Crystal record: Ir3RuS8 (R-3)

This crystal was modelled from RuO2 (Pa-3) by replacing 75% of the Ru by Ir in an ordered pattern, then replacing O by S.

The geometry is from r2SCAN (VASP, 520 eV cutoff) under symmetry constraints. Values from PBEsol (VASP) and the machine-learned potential SevenNet-0 follow a separate relaxation.

Computing times, on virtual CPUs of a shared Intel Xeon server
Method | k-points | One run
r2SCAN (VASP) | 5×5×5 | not given
r2SCAN (GPAW) | 5×5×5 | 4.2 min on 8 CPUs
PBEsol (VASP) | 5×5×5 | not given
MS0 (VASP) | 5×5×5 | not given
revTPSS (VASP) | 5×5×5 | not given
SevenNet-0 | n/a | under 1 s on 1 CPU
One run is the wall time to compute the 12-atom cell from scratch, at fixed geometry with those k-points, plus any analysis of its bands, orbitals and charges, which differs between methods.

The formation energy's elemental references include the S8 molecule. The density of states is a broadened average over interpolated bands, and can be 20% or more from the value at the Fermi level itself.

Property | r2SCAN | PBEsol | SevenNet-0
Formation energy (eV/atom) | −0.468 | −0.487 | −0.407
Volume per atom (Å³) | 15.42 | 15.04 | 15.56
Bulk modulus (GPa) | n/a | n/a | 139
Density of states within 0.4 eV of E_F (states/eV per atom) | 0.60 | 0.61 | n/a

It has no band gap in r2SCAN, and the states at the Fermi level are mainly S p and Ir d.

At 0 K, SevenNet-0 finds no imaginary vibration at the zone centre.

The crystal is trigonal, R-3 (No. 148, hexagonal axes), with a = 8.047 Å, c = 9.902 Å. Its sites are S 18f (0.3305, 0.4170, 0.043), 6c (0, 0, 0.133); Ir 9d (0, 1/2, 1/2); Ru 3b (0, 0, 1/2).